Crystal record: Er3Ni13B2 (P6/mmm)

The starting structure is Materials Project mp-1188616.

Method
VASP relaxed the atoms and the lattice in PBE, with PBE PAW potentials (B, Ni_pv, Er_3), a 520 eV cutoff, Gaussian smearing of 0.1 eV and 6×6×3 k-points along the computed cell's own vectors. The spins are collinear and spin–orbit coupling is left out, so no moment has an orbital part. An atom's moment is the part within a sphere round it, so the atoms' moments needn't add up to the cell's. In a test, a search of spin orders like the one below ended with antiparallel spins for three in four known antiferromagnets, and with parallel ones for seven in eight ferromagnets.

Computing times, on virtual CPUs of a shared Intel Xeon server
Method | k-points | Work | Runs | Total CPU time
PBE (VASP) | 6×6×3 | 1 cell of 18 atoms, relaxed | 4 | 3.6 h
A total includes any relaxation, mostly from another method's geometry, and further runs for band edges, spin states, other properties or references, whose cells and meshes can differ.

The 4f electrons of Er are frozen in the core, as in Er³⁺, so no computed moment includes theirs. By Hund's rules the free ion has 9 μB, from spin and orbit together, and a crystal's field can lower that. The PBE formation energy is against the pure elements, each relaxed by the same method, and has no fitted corrections. In a test on known compounds, such values lay typically 0.05 eV per atom from measured enthalpies, and over 0.18 in one case of ten. It doesn't show whether the crystal is stable against other compounds.

Structure
The crystal is hexagonal (P6/mmm). Its 18-atom cell in JSON:
{"lattice_angstrom": [[2.4551, -4.2524, 0.0], [2.4551, 4.2524, 0.0], [0.0, 0.0, 10.8732]], "species": ["B", "B", "Ni", "Ni", "Ni", "Ni", "Ni", "Ni", "Ni", "Ni", "Ni", "Ni", "Ni", "Ni", "Ni", "Er", "Er", "Er"], "fractional": [[0.1667, 0.8333, 0.0], [0.8333, 0.1667, 0.0], [0.0, 0.0, 0.5], [0.0, 0.5, 0.5], [0.5, 0.0, 0.5], [0.1667, 0.8333, 0.6808], [0.8333, 0.1667, 0.6808], [0.8333, 0.1667, 0.3192], [0.1667, 0.8333, 0.3192], [0.0, 0.0, 0.8664], [0.0, 0.5, 0.8664], [0.5, 0.0, 0.8664], [0.0, 0.0, 0.1336], [0.0, 0.5, 0.1336], [0.5, 0.0, 0.1336], [0.5, 0.5, 0.0], [0.5, 0.5, 0.6725], [0.5, 0.5, 0.3275]]}

Spin moments in μB, without the 4f electrons of Er, in the same order of atoms:
PBE: 0.00 0.00 0.34 0.34 0.34 0.17 0.17 0.17 0.17 0.01 0.01 0.01 0.01 0.01 0.01 −0.01 −0.04 −0.04

Results
Property | Method and value
Net spin moment of the 18-atom cell, without the 4f electrons of Er | PBE gives 1.58 μB
Formation energy | PBE gives −0.448 eV/atom
Volume | PBE gives 12.61 Å³ per atom

In PBE the state given has parallel spins, and no gap or one of under 0.1 eV. Its spins started with sizes of 1.5 μB on Ni. The crystal was first relaxed from a start with parallel spins, and two other patterns of signs were then tried at that geometry. The first state is the one given. The nearest other had no atom with a moment of 0.1 μB or more, with a net moment of 0.00 μB for this cell, and lay 3 meV per atom of Ni above it. So small a difference leaves the true order open. The relaxation kept the symmetry of the atoms and their starting spins. Any distortions of under 0.02 Å were then averaged out. The crystal started in the space group Cmmm and ended in P6/mmm.